Relaxed structures: HgCoC4N4Se4

In HgCoC4N4Se4, every Hg atom was replaced by Mg, Cu, Zn or Cd. Each began in the structure of HgCoC4N4Se4, and the atoms and the lattice relaxed within its symmetry.

HgCoC4N4Se4 (I-4), spin-polarized, relaxed in PBEsol:
{"group": "I-4", "cell": {"a": 11.152, "c": 4.859}, "sites": [["C", "8g", 0.066, 0.2855, 0.1088], ["Co", "2d", 0, 0.5, 0.75], ["Hg", "2a", 0, 0, 0], ["N", "8g", 0.0398, 0.3682, 0.9721], ["Se", "8g", 0.1094, 0.1609, 0.3211]]}
